Sc2Cu2Bi (P4/mbm)

The starting structure is a calculated one from the Alexandria database (agm003013258).

We optimised the atoms and lattice with plane-wave r2SCAN in our DFT code, keeping the symmetry. We then ran the hybrid HSE06 (our DFT code) on the result. For comparison we relaxed it with PBEsol (our DFT code) and the machine-learned potential MACE-MPA-0.

Computing times, on virtual CPUs of a shared AMD EPYC server
Method | k-points | One run
r2SCAN (our DFT code) | 5×5×9 | 57 s on 1 CPU
r2SCAN (VASP) | 5×5×9 | not given
PBEsol (our DFT code) | 5×5×9 | 40 s on 1 CPU
r2SCAN+SOC (our DFT code) | 5×5×9 | 64 s on 2 CPUs
HSE06 (our DFT code) | 5×5×9 | 62 s on 8 CPUs
HISS (our DFT code) | 5×5×9 | 58 s on 8 CPUs
MACE-MPA-0 | n/a | under 1 s on 1 CPU
One run is the wall time to compute the 10-atom cell from scratch, at fixed geometry with those k-points, plus any analysis of its bands, orbitals and charges, which differs between methods.

HSE06 tends to make a metal's bands too wide and its moments too large, so a GGA is often nearer to measurement. The density of states is a broadened average over interpolated bands, and can be 20% or more from the value at the Fermi level itself.

Property | r2SCAN | HSE06 | PBEsol | MACE-MPA-0
Formation energy (eV/atom) | −0.398 | n/a | −0.384 | −0.366
Volume per atom (Å³) | 18.93 | n/a | 18.45 | 19.20
Bulk modulus (GPa) | n/a | n/a | 90 | 75
Density of states at E_F (states/eV per atom) | 0.38 | 0.25 | 0.42 | n/a
Shear modulus (GPa) | n/a | n/a | 45 | 31
Debye temperature from elasticity (K) | n/a | n/a | 305 | 257
Highest phonon at Γ (cm⁻¹) | n/a | n/a | 249 | 215

It has no band gap in r2SCAN. It has none in HSE06 or HISS either.

At 0 K, PBEsol finds no imaginary vibration at the zone centre.

data_Sc2Cu2Bi
_symmetry_space_group_name_H-M 'P4/mbm'
_symmetry_Int_Tables_number 127
_cell_length_a 6.965
_cell_length_b 6.965
_cell_length_c 3.903
_cell_angle_alpha 90
_cell_angle_beta 90
_cell_angle_gamma 90
loop_
_atom_site_label
_atom_site_fract_x
_atom_site_fract_y
_atom_site_fract_z
Sc1 0.3353 0.1647 0
Cu1 0.1209 0.3791 0.5
Bi1 0 0 0.5